Relaxed structures: CuGa5Se8

One point defect at a time was put into CuGa5Se8: Ga vacancy (site 2 of 2); Cu-on-Ga antisite (site 2 of 2); Se vacancy (next to 3 Ga). The perfect cell has 28 atoms. Its lattice was held, and the atoms relaxed.

CuGa5Se8 (P-42m), relaxed in PBEsol (GPAW):
{"group": "P-42m", "cell": {"a": 5.445, "c": 11.063}, "sites": [["Cu", "1b", 0.5, 0.5, 0.5], ["Ga", "1a", 0, 0, 0], ["Ga", "4m", 0, 0.5, 0.2559], ["Se", "4n", 0.2356, 0.2356, 0.3859], ["Se", "4n", 0.271, 0.271, 0.8855]]}

A neutral Ga vacancy (site 2 of 2) in CuGa5Se8 (P-42m), 28-atom cell, relaxed in PBEsol (GPAW):
{"group": "I-4m2", "cell": {"a": 7.7, "c": 22.127}, "sites": [["Cu", "2c", 0, 0.5, 0.25], ["Cu", "2d", 0, 0.5, 0.75], ["Ga", "2b", 0, 0, 0.5], ["Ga", "16j", 0.2396, 0.2549, 0.8756], ["Se", "8i", 0, 0.2337, 0.6934], ["Se", "8i", 0, 0.2402, 0.1908], ["Se", "8i", 0, 0.2527, 0.9446], ["Se", "8i", 0, 0.2698, 0.442]]}

A neutral Cu-on-Ga antisite (site 2 of 2) in CuGa5Se8 (P-42m), 28-atom cell, relaxed in PBEsol (GPAW):
{"group": "I-4m2", "cell": {"a": 7.7, "c": 22.127}, "sites": [["Cu", "2a", 0, 0, 0], ["Cu", "2c", 0, 0.5, 0.25], ["Cu", "2d", 0, 0.5, 0.75], ["Ga", "2b", 0, 0, 0.5], ["Ga", "16j", 0.2433, 0.2532, 0.8743], ["Se", "8i", 0, 0.2335, 0.6935], ["Se", "8i", 0, 0.238, 0.1914], ["Se", "8i", 0, 0.2658, 0.9439], ["Se", "8i", 0, 0.2703, 0.4423]]}

A neutral Se vacancy (next to 3 Ga) in CuGa5Se8 (P-42m), 28-atom cell, relaxed in PBEsol (GPAW):
27
Lattice="-5.4447 5.4447 0 -5.4447 -5.4447 0 5.4447 0 11.0633" pbc="T T T"
Ga -5.093 -5.093 0.49
Se -6.973 -1.528 1.18
Se -1.376 -1.376 1.2
Se -4.013 1.432 1.257
Ga -5.482 -2.901 2.653
Ga -8.345 -0.037 2.653
Ga -2.762 -0.09 2.773
Ga -5.535 2.682 2.773
Se -4.212 -1.458 4.129
Se -6.903 1.233 4.129
Se -1.338 1.23 4.214
Se -4.215 4.107 4.214
Cu -2.734 -2.734 5.532
Cu -2.698 2.746 5.497
Se -4.145 1.299 6.746
Se -1.282 -1.282 6.78
Se -1.271 4.174 6.827
Se 1.335 1.335 6.952
Ga -0.004 -2.73 8.237
Ga -2.73 -0.004 8.237
Ga 2.821 0.034 8.352
Ga 0.034 2.821 8.352
Se 1.486 -1.498 9.812
Se -1.498 1.486 9.812
Se -1.326 -3.971 9.895
Se -3.971 -1.326 9.895
Ga -0.027 -0.027 11.028
